Relaxed structures: LiRuO3

In LiRuO3, every Li atom was replaced by Na or K. Each began in the structure of LiRuO3, and the atoms and the lattice relaxed within its symmetry.

LiRuO3 (R3c), relaxed in r2SCAN (VASP):
{"group": "R3c", "cell": {"a": 4.983, "c": 13.223}, "sites": [["Li", "6a", 0, 0, 0.0006], ["O", "18b", 0.034, 0.3372, 0.289], ["Ru", "6a", 0, 0, 0.2092]]}
